Relaxed structures: CsTlSnF6

In CsTlSnF6, every Tl atom was replaced by K, Rb or In. Each began in the structure of CsTlSnF6, and the atoms and the lattice relaxed within its symmetry.

CsTlSnF6 (P312), unstable to distortion according to a learned potential, relaxed in HSE06 (VASP):
{"group": "P312", "cell": {"a": 6.628, "c": 5.726}, "sites": [["Cs", "1c", "1/3", "2/3", 0], ["F", "6l", 0.2475, 0.0006, 0.6953], ["Sn", "1b", 0, 0, 0.5], ["Tl", "1f", "2/3", "1/3", 0.5]]}

CsTlSnF6 (P312), unstable to distortion according to a learned potential, relaxed in PBEsol (VASP):
{"group": "P312", "cell": {"a": 6.522, "c": 5.652}, "sites": [["Cs", "1c", "1/3", "2/3", 0], ["F", "6l", 0.2532, 0.0015, 0.6995], ["Sn", "1b", 0, 0, 0.5], ["Tl", "1f", "2/3", "1/3", 0.5]]}

CsTlSnF6 (P312), unstable to distortion according to a learned potential, relaxed in r2SCAN (VASP):
{"group": "P312", "cell": {"a": 6.591, "c": 5.519}, "sites": [["Cs", "1c", "1/3", "2/3", 0], ["F", "6l", 0.2507, 0.0028, 0.7025], ["Sn", "1b", 0, 0, 0.5], ["Tl", "1f", "2/3", "1/3", 0.5]]}

CsTlSnF6 (P312), unstable to distortion according to a learned potential, relaxed in PBEsol+D3(BJ) (SIESTA) (doubtful: it relaxed to a cell whose proportions differ from the given one's by over 8%):
{"group": "P312", "cell": {"a": 6.512, "c": 4.98}, "sites": [["Cs", "1c", "1/3", "2/3", 0], ["F", "6l", 0.2589, 0.0083, 0.7252], ["Sn", "1b", 0, 0, 0.5], ["Tl", "1f", "2/3", "1/3", 0.5]]}

CsKSnF6 (P312), relaxed in PBEsol (VASP):
{"group": "P312", "cell": {"a": 6.369, "c": 5.763}, "sites": [["Cs", "1c", "1/3", "2/3", 0], ["F", "6l", 0.2616, 0.0063, 0.6949], ["K", "1f", "2/3", "1/3", 0.5], ["Sn", "1b", 0, 0, 0.5]]}

CsKSnF6 (P312), relaxed in r2SCAN (VASP):
{"group": "P312", "cell": {"a": 6.397, "c": 5.734}, "sites": [["Cs", "1c", "1/3", "2/3", 0], ["F", "6l", 0.2603, 0.0078, 0.695], ["K", "1f", "2/3", "1/3", 0.5], ["Sn", "1b", 0, 0, 0.5]]}

CsKSnF6 (P312), relaxed in PBEsol+D3(BJ) (SIESTA) (doubtful: it relaxed to a cell whose proportions differ from the given one's by over 8%):
{"group": "P312", "cell": {"a": 6.359, "c": 5.108}, "sites": [["Cs", "1c", "1/3", "2/3", 0], ["F", "6l", 0.2681, 0.0157, 0.7193], ["K", "1f", "2/3", "1/3", 0.5], ["Sn", "1b", 0, 0, 0.5]]}

CsRbSnF6 (P312), unstable to distortion according to a learned potential, relaxed in PBEsol (VASP):
{"group": "P312", "cell": {"a": 6.568, "c": 5.608}, "sites": [["Cs", "1c", "1/3", "2/3", 0], ["F", "6l", 0.0008, 0.2513, 0.7002], ["Rb", "1f", "2/3", "1/3", 0.5], ["Sn", "1b", 0, 0, 0.5]]}

CsRbSnF6 (P312), unstable to distortion according to a learned potential, relaxed in r2SCAN (VASP):
{"group": "P312", "cell": {"a": 6.625, "c": 5.504}, "sites": [["Cs", "1c", "1/3", "2/3", 0], ["F", "6l", 0.2486, 0.0008, 0.7026], ["Rb", "1f", "2/3", "1/3", 0.5], ["Sn", "1b", 0, 0, 0.5]]}

CsRbSnF6 (P312), unstable to distortion according to a learned potential, relaxed in PBEsol+D3(BJ) (SIESTA) (doubtful: it relaxed to a cell whose proportions differ from the given one's by over 8%):
{"group": "P312", "cell": {"a": 6.557, "c": 4.89}, "sites": [["Cs", "1c", "1/3", "2/3", 0], ["F", "6l", 0.2572, 0.0069, 0.7273], ["Rb", "1f", "2/3", "1/3", 0.5], ["Sn", "1b", 0, 0, 0.5]]}

CsInSnF6 (P312), unstable to distortion according to a learned potential, relaxed in PBEsol (VASP):
{"group": "P312", "cell": {"a": 6.446, "c": 5.728}, "sites": [["Cs", "1c", "1/3", "2/3", 0], ["F", "6l", 0.2588, 0.0056, 0.6967], ["In", "1f", "2/3", "1/3", 0.5], ["Sn", "1b", 0, 0, 0.5]]}

CsInSnF6 (P312), unstable to distortion according to a learned potential, relaxed in r2SCAN (VASP):
{"group": "P312", "cell": {"a": 6.524, "c": 5.596}, "sites": [["Cs", "1c", "1/3", "2/3", 0], ["F", "6l", 0.2553, 0.006, 0.6994], ["In", "1f", "2/3", "1/3", 0.5], ["Sn", "1b", 0, 0, 0.5]]}

CsInSnF6 (P312), unstable to distortion according to a learned potential, relaxed in PBEsol+D3(BJ) (SIESTA) (doubtful: it relaxed to a cell whose proportions differ from the given one's by over 8%):
{"group": "P312", "cell": {"a": 6.432, "c": 5.087}, "sites": [["Cs", "1c", "1/3", "2/3", 0], ["F", "6l", 0.2651, 0.0137, 0.721], ["In", "1f", "2/3", "1/3", 0.5], ["Sn", "1b", 0, 0, 0.5]]}

CsKSnF6 (P312), held on the lattice of CsTlSnF6, relaxed in HSE06 (VASP):
{"group": "P312", "cell": {"a": 6.631, "c": 5.724}, "sites": [["Cs", "1c", "1/3", "2/3", 0], ["F", "6l", 0.2533, 0.008, 0.6923], ["K", "1f", "2/3", "1/3", 0.5], ["Sn", "1b", 0, 0, 0.5]]}

CsKSnF6 (P312), held on the lattice of CsTlSnF6, relaxed in PBEsol (VASP):
{"group": "P312", "cell": {"a": 6.522, "c": 5.651}, "sites": [["Cs", "1c", "1/3", "2/3", 0], ["F", "6l", 0.2584, 0.0077, 0.6964], ["K", "1f", "2/3", "1/3", 0.5], ["Sn", "1b", 0, 0, 0.5]]}

CsKSnF6 (P312), held on the lattice of CsTlSnF6, relaxed in r2SCAN (VASP):
{"group": "P312", "cell": {"a": 6.592, "c": 5.514}, "sites": [["Cs", "1c", "1/3", "2/3", 0], ["F", "6l", 0.2562, 0.0094, 0.6994], ["K", "1f", "2/3", "1/3", 0.5], ["Sn", "1b", 0, 0, 0.5]]}

CsKSnF6 (P312), held on the lattice of CsTlSnF6, relaxed in PBEsol+D3(BJ) (SIESTA) (doubtful: it relaxed to a cell whose proportions differ from the given one's by over 8%):
{"group": "P312", "cell": {"a": 6.512, "c": 4.98}, "sites": [["Cs", "1c", "1/3", "2/3", 0], ["F", "6l", 0.2647, 0.0146, 0.7209], ["K", "1f", "2/3", "1/3", 0.5], ["Sn", "1b", 0, 0, 0.5]]}
